SrTaNb2C6 (Cm)

SrTaNb2C6 was modelled from SrNb3O6 (R3m; itself made from BaNb3O6 by substitution) by replacing O by C, then replacing 33.3% of the Nb by Ta in an ordered pattern.

We optimised the atoms and lattice with plane-wave PBE in our DFT code, keeping the symmetry. For comparison we relaxed it with the machine-learned potential PET-MAD-S 1.6.

Computing times, on virtual CPUs of a shared Intel Xeon (Granite Rapids) server
Method | k-points | One run
PBE (our DFT code) | 10×10×10 | 4.2 min on 1 CPU
rSCAN (VASP) | 10×10×10 | not given
PET-MAD-S 1.6 | n/a | under 1 s on 1 CPU
One run is the wall time to compute the 10-atom cell from scratch, at fixed geometry with those k-points, plus any analysis of its bands, orbitals and charges, which differs between methods.

The density of states is a broadened average over interpolated bands, and can be 20% or more from the value at the Fermi level itself. The formation energy's elemental references include diamond-cubic C.

The crystal is monoclinic (Cm). Its primitive cell in POSCAR format:
SrTaNb2C6
1.0
0 -0.0153 3.356
5.7666 3.2779 1.1034
-5.7666 3.2779 1.1034
C Sr Ta Nb
6 1 1 2
Direct
0.4685 0.3756 0.2546
0.7103 0.7487 0.1185
0.8304 0.877 0.6261
0.8304 0.6261 0.877
0.4685 0.2546 0.3756
0.7103 0.1185 0.7487
0.1551 0.9985 0.9985
0.864 0.5289 0.5289
0.384 0.4685 0.0037
0.384 0.0037 0.4685

Method | Formation energy (eV/atom) | Volume per atom (Å³) | Bulk modulus (GPa) | Density of states within 0.4 eV of E_F (states/eV per atom)
PBE | 0.095 | 12.71 | n/a | 0.37
PET-MAD-S 1.6 | −0.047 | 12.55 | 169 | n/a

It has no band gap in PBE, and the states at the Fermi level are mainly Nb d and Ta d.

At 0 K, PET-MAD-S 1.6 finds no imaginary vibration in a supercell of 20 atoms. In PBE it is unstable against its elements.